Relaxed structures: BeMg3Te4

In BeMg3Te4, a fraction x of the Te atoms was replaced by S. Every composition used one cell of 8 atoms with 4 of these sites, and the atoms and the lattice relaxed.

BeMg3Te3S (Cm), relaxed in r2SCAN:
{"group": "Cm", "cell": {"a": 14.318, "b": 4.251, "c": 7.439, "beta": 99.79}, "sites": [["Be", "2a", 0.496, 0.5, 0.0008], ["Mg", "2a", 0.0189, 0.5, 0.5081], ["Mg", "2a", 0.2437, 0.5, 0.2666], ["Mg", "2a", 0.245, 0, 0.7296], ["S", "2a", 0.1934, 0.5, 0.566], ["Te", "2a", 0.1696, 0, 0.0523], ["Te", "2a", 0.4412, 0.5, 0.296], ["Te", "2a", 0.4422, 0, 0.8306]]}

BeMg3Te3S (Cm), relaxed in PBEsol:
{"group": "Cm", "cell": {"a": 14.255, "b": 4.22, "c": 7.407, "beta": 99.69}, "sites": [["Be", "2a", 0.4956, 0.5, 0.0001], ["Mg", "2a", 0.0192, 0.5, 0.5085], ["Mg", "2a", 0.2436, 0.5, 0.2662], ["Mg", "2a", 0.2455, 0, 0.7305], ["S", "2a", 0.1939, 0.5, 0.5667], ["Te", "2a", 0.1683, 0, 0.0514], ["Te", "2a", 0.4411, 0.5, 0.2941], ["Te", "2a", 0.4429, 0, 0.8325]]}

BeMg3Te2S2 (Cm), relaxed in PBEsol:
{"group": "Cm", "cell": {"a": 13.935, "b": 4.054, "c": 7.146, "beta": 100.91}, "sites": [["Be", "2a", 0.4865, 0.5, 0.9762], ["Mg", "2a", 0.017, 0.5, 0.5407], ["Mg", "2a", 0.2397, 0.5, 0.2633], ["Mg", "2a", 0.2647, 0, 0.7376], ["S", "2a", 0.1965, 0.5, 0.5735], ["S", "2a", 0.4434, 0, 0.8347], ["Te", "2a", 0.1623, 0, 0.0319], ["Te", "2a", 0.44, 0.5, 0.2921]]}

BeMg3TeS3 (Cm), relaxed in PBEsol:
{"group": "Cm", "cell": {"a": 13.576, "b": 3.946, "c": 6.821, "beta": 100.04}, "sites": [["Be", "2a", 0.482, 0.5, 0.0022], ["Mg", "2a", 0.008, 0.5, 0.5048], ["Mg", "2a", 0.2602, 0, 0.7381], ["Mg", "2a", 0.2609, 0.5, 0.263], ["S", "2a", 0.192, 0.5, 0.5627], ["S", "2a", 0.442, 0, 0.8377], ["S", "2a", 0.4429, 0.5, 0.2936], ["Te", "2a", 0.1621, 0, 0.0479]]}

BeMg3S4 (Cm), relaxed in PBEsol:
{"group": "Cm", "cell": {"a": 12.794, "b": 3.813, "c": 6.725, "beta": 99.34}, "sites": [["Be", "2a", 0.0002, 0, 0.9965], ["Mg", "2a", 0.2437, 0.5, 0.2357], ["Mg", "2a", 0.2545, 0, 0.7614], ["Mg", "2a", 0.4992, 0, 0.4995], ["S", "2a", 0.0506, 0.5, 0.1561], ["S", "2a", 0.0609, 0, 0.719], ["S", "2a", 0.3069, 0, 0.4356], ["S", "2a", 0.3339, 0.5, 0.9463]]}
